Computed properties of Zr3Nb3C2N4 (P4mm)

The starting structure is that of ZrN (Fm-3m), with 1/2 of the Zr replaced by Nb and 1/3 of the N replaced by C in one ordered arrangement.

Method
VASP relaxed the cell in PBE, with PBE PAW potentials (C, N, Zr_sv, Nb_sv), a 520 eV cutoff, Gaussian smearing of 0.1 eV. A copy was also relaxed with the machine-learned potential PET-MAD-S 1.6.

Computing times, on virtual CPUs of a shared server
Method | k-points | One run
PBE (VASP) | 10×10×3 | 3.7 min on 4 CPUs
PET-MAD-S 1.6 | n/a | under 1 s on 1 CPU
One run is the wall time to compute the 12-atom cell from scratch, at fixed geometry with those k-points, plus any analysis of its bands, orbitals and charges, which differs between methods.

The density of states is a broadened average over interpolated bands, and can be 20% or more from the value at the Fermi level itself. The formation energy's elemental references include diamond-cubic C.

Structure
{"space_group": "P4mm (No. 99)", "abc_angstrom": [3.198, 3.198, 13.655], "angles": [90, 90, 90], "sites": [["C", "1a", 0, 0, 0.6659], ["C", "1b", 0.5, 0.5, 0.8285], ["N", "1a", 0, 0, 0.9976], ["N", "1b", 0.5, 0.5, 0.1669], ["N", "1a", 0, 0, 0.3373], ["N", "1b", 0.5, 0.5, 0.5033], ["Zr", "1a", 0, 0, 0.1685], ["Zr", "1b", 0.5, 0.5, 0.3386], ["Zr", "1b", 0.5, 0.5, 0.9947], ["Nb", "1a", 0, 0, 0.5063], ["Nb", "1b", 0.5, 0.5, 0.6669], ["Nb", "1a", 0, 0, 0.8255]]}

Properties
Property | Method and value
Formation energy (eV/atom) | PBE gives −1.248, PET-MAD-S 1.6 gives −1.395
Volume per atom (Å³) | PBE gives 11.64, PET-MAD-S 1.6 gives 11.75
Bulk modulus (GPa) | PET-MAD-S 1.6 gives 214
Density of states within 0.4 eV of E_F (states/eV per atom) | PBE gives 0.36

It has no band gap in PBE, and the states at the Fermi level are mainly Nb d and Zr d.

Stability
At 0 K, PET-MAD-S 1.6 finds it unstable, with imaginary vibration in a supercell of 48 atoms (down to 155i cm⁻¹).